Relaxed structures: Ti2CrPt2CuAl2

In Ti2CrPt2CuAl2, one Ti atom in 8 was replaced by Mg or Zr. All runs used one cell of 32 atoms, in which the atoms and the lattice relaxed.

Ti2CrPt2CuAl2 (P-4m2), relaxed in r2SCAN:
{"group": "P-4m2", "cell": {"a": 4.286, "c": 6.138}, "sites": [["Al", "2g", 0, 0.5, 0.7507], ["Cr", "1a", 0, 0, 0], ["Cu", "1c", 0.5, 0.5, 0.5], ["Pt", "1b", 0.5, 0.5, 0], ["Pt", "1d", 0, 0, 0.5], ["Ti", "2g", 0, 0.5, 0.2431]]}

Ti2CrPt2CuAl2 (P-4m2), relaxed in PBEsol:
{"group": "P-4m2", "cell": {"a": 4.264, "c": 6.114}, "sites": [["Al", "2g", 0, 0.5, 0.7493], ["Cr", "1a", 0, 0, 0], ["Cu", "1c", 0.5, 0.5, 0.5], ["Pt", "1b", 0.5, 0.5, 0], ["Pt", "1d", 0, 0, 0.5], ["Ti", "2g", 0, 0.5, 0.2426]]}

Ti2CrPt2CuAl2 (P-4m2), relaxed in HSE06:
{"group": "P-4m2", "cell": {"a": 4.282, "c": 6.131}, "sites": [["Al", "2g", 0, 0.5, 0.7533], ["Cr", "1a", 0, 0, 0], ["Cu", "1c", 0.5, 0.5, 0.5], ["Pt", "1b", 0.5, 0.5, 0], ["Pt", "1d", 0, 0, 0.5], ["Ti", "2g", 0, 0.5, 0.241]]}

Mg substituting for Ti in Ti2CrPt2CuAl2 (P-4m2), 1 in 8, relaxed in r2SCAN:
32
Lattice="0 8.6005 0 -8.5416 0 0 4.2708 4.3002 6.1486" pbc="T T T"
Cr -4.271 4.319 0.012
Cr -4.271 8.582 0.012
Ti -4.271 2.15 1.478
Al -6.422 4.303 1.522
Al -2.12 4.303 1.522
Ti -4.271 6.45 1.494
Ti 0 6.45 1.465
Al -6.422 8.598 1.522
Al -2.12 8.598 1.522
Mg 0 2.15 1.574
Pt -4.271 4.298 3.058
Pt 0 4.354 3.102
Cu -2.122 6.45 3.079
Cu 2.122 6.45 3.079
Pt 0 8.547 3.102
Pt -4.271 8.603 3.058
Cu -6.385 10.751 3.091
Cu -2.157 10.751 3.091
Al -4.271 6.45 4.627
Al 0 6.45 4.643
Al -4.271 10.751 4.604
Al 0 10.751 4.605
Ti -2.148 4.304 4.664
Ti 2.148 4.304 4.664
Ti -2.148 8.597 4.664
Ti 2.148 8.597 4.664
Pt -2.112 6.45 6.137
Pt 2.112 6.45 6.137
Cr -4.271 8.629 6.114
Pt -2.128 10.751 6.128
Pt 2.128 10.751 6.128
Cr -4.271 12.872 6.114

Mg substituting for Ti in Ti2CrPt2CuAl2 (P-4m2), 1 in 8, relaxed in PBEsol:
32
Lattice="0 8.5604 0 -8.5014 0 0 4.2507 4.2802 6.1237" pbc="T T T"
Cr -4.251 4.299 0.013
Cr -4.251 8.541 0.013
Ti -4.251 2.14 1.469
Al -6.391 4.285 1.525
Al -2.11 4.285 1.525
Ti -4.251 6.42 1.485
Ti 0 6.42 1.456
Al -6.391 8.556 1.525
Al -2.11 8.556 1.525
Mg 0 2.14 1.571
Pt -4.251 4.278 3.045
Pt -4.251 8.563 3.045
Pt 0 4.336 3.091
Cu -2.108 6.42 3.067
Cu 2.108 6.42 3.067
Pt 0 8.505 3.091
Cu -6.352 10.7 3.077
Cu -2.149 10.7 3.077
Ti -2.14 4.283 4.647
Ti 2.14 4.283 4.647
Al -4.251 6.42 4.595
Al 0 6.42 4.62
Ti -2.14 8.558 4.647
Ti 2.14 8.558 4.647
Al -4.251 10.7 4.575
Al 0 10.7 4.578
Pt -2.106 6.42 6.112
Pt 2.106 6.42 6.112
Cr -4.251 8.59 6.086
Pt -2.118 10.7 6.103
Pt 2.118 10.7 6.103
Cr -4.251 12.811 6.086

Mg substituting for Ti in Ti2CrPt2CuAl2 (P-4m2), 1 in 8, relaxed in HSE06:
32
Lattice="0 8.5927 0 -8.5334 0 0 4.2667 4.2963 6.1508" pbc="T T T"
Cr -4.267 4.314 0.01
Cr -4.267 8.575 0.01
Ti -4.267 2.148 1.461
Al -6.412 4.3 1.502
Al -2.121 4.3 1.502
Ti -4.267 6.445 1.483
Ti 0 6.445 1.458
Al -6.412 8.589 1.502
Al -2.121 8.589 1.502
Mg 0 2.148 1.557
Pt -4.267 4.287 3.06
Pt 0 4.354 3.107
Cu -2.133 6.445 3.077
Cu 2.133 6.445 3.077
Pt 0 8.535 3.107
Pt -4.267 8.602 3.06
Cu -6.378 10.741 3.095
Cu -2.155 10.741 3.095
Al -4.267 6.445 4.647
Al -4.267 10.741 4.631
Al 0 10.741 4.633
Ti -2.145 4.301 4.68
Ti 2.145 4.301 4.68
Al 0 6.445 4.656
Ti -2.145 8.588 4.68
Ti 2.145 8.588 4.68
Pt -2.101 6.445 6.13
Pt 2.101 6.445 6.13
Cr -4.267 8.623 6.119
Pt -2.128 10.741 6.131
Pt 2.128 10.741 6.131
Cr -4.267 12.859 6.119

Zr substituting for Ti in Ti2CrPt2CuAl2 (P-4m2), 1 in 8, relaxed in r2SCAN:
32
Lattice="0 8.6263 0 -8.6036 0 0 4.3018 4.3132 6.1682" pbc="T T T"
Ti -4.302 2.157 1.481
Al -6.436 4.328 1.528
Al -2.167 4.328 1.528
Ti -4.302 6.47 1.502
Ti 0 6.47 1.494
Al -6.436 8.612 1.528
Al -2.167 8.612 1.528
Zr 0 2.157 1.56
Pt -4.302 4.31 3.077
Pt 0 4.379 3.108
Cu -2.15 6.47 3.091
Cu 2.15 6.47 3.091
Pt -4.302 8.629 3.077
Pt 0 8.561 3.108
Cu -6.345 10.783 3.137
Cu -2.259 10.783 3.137
Al -4.302 6.47 4.613
Al 0 6.47 4.635
Ti -2.15 4.31 4.663
Ti 2.15 4.31 4.663
Ti -2.15 8.63 4.663
Ti 2.15 8.63 4.663
Al -4.302 10.783 4.652
Al 0 10.783 4.651
Pt -2.127 6.47 6.126
Pt 2.127 6.47 6.126
Cr -4.302 8.666 6.139
Cr -4.302 12.9 6.139
Cr 0 4.316 6.16
Cr 0 8.623 6.16
Pt -2.144 10.783 6.166
Pt 2.144 10.783 6.166

Zr substituting for Ti in Ti2CrPt2CuAl2 (P-4m2), 1 in 8, relaxed in PBEsol:
32
Lattice="0 8.5808 0 -8.5596 0 0 4.2798 4.2904 6.1429" pbc="T T T"
Pt -6.413 6.436 0
Pt -2.146 6.436 0
Ti -4.28 2.145 1.473
Al -6.405 4.303 1.531
Al -2.155 4.303 1.531
Ti -4.28 6.436 1.494
Ti 0 6.436 1.485
Al -6.405 8.568 1.531
Al -2.155 8.568 1.531
Zr 0 2.145 1.55
Pt -4.28 4.286 3.065
Pt 0 4.354 3.096
Cu -2.137 6.436 3.08
Cu 2.137 6.436 3.08
Pt 0 8.517 3.096
Pt -4.28 8.585 3.065
Cu -6.315 10.726 3.12
Cu -2.244 10.726 3.12
Ti -2.14 4.285 4.647
Ti 2.14 4.285 4.647
Al -4.28 6.436 4.586
Al 0 6.436 4.608
Ti -2.14 8.586 4.647
Ti 2.14 8.586 4.647
Al -4.28 10.726 4.625
Al 0 10.726 4.62
Cr 0 4.293 6.134
Pt -2.116 6.436 6.1
Pt 2.116 6.436 6.1
Cr -4.28 8.619 6.114
Cr 0 8.578 6.134
Cr -4.28 12.833 6.114

Zr substituting for Ti in Ti2CrPt2CuAl2 (P-4m2), 1 in 8, relaxed in HSE06:
32
Lattice="0 8.6169 0 -8.5977 0 0 4.2988 4.3085 6.1614" pbc="T T T"
Ti -4.299 2.154 1.468
Al -6.432 4.323 1.509
Al -2.166 4.323 1.509
Ti -4.299 6.463 1.484
Ti 0 6.463 1.48
Al -6.432 8.602 1.509
Al -2.166 8.602 1.509
Zr 0 2.154 1.552
Pt -4.299 4.308 3.072
Pt 0 4.371 3.103
Cu -2.151 6.463 3.083
Cu 2.151 6.463 3.083
Pt -4.299 8.618 3.072
Pt 0 8.554 3.103
Cu -6.341 10.771 3.138
Cu -2.257 10.771 3.138
Al -4.299 6.463 4.626
Al 0 6.463 4.648
Ti -2.149 4.31 4.671
Ti 2.149 4.31 4.671
Ti -2.149 8.616 4.671
Ti 2.149 8.616 4.671
Al -4.299 10.771 4.663
Al 0 10.771 4.662
Pt -2.127 6.463 6.127
Pt 2.127 6.463 6.127
Cr -4.299 8.658 6.132
Cr -4.299 12.884 6.132
Cr 0 4.312 6.152
Cr 0 8.613 6.152
Pt -2.142 10.771 6.155
Pt 2.142 10.771 6.155
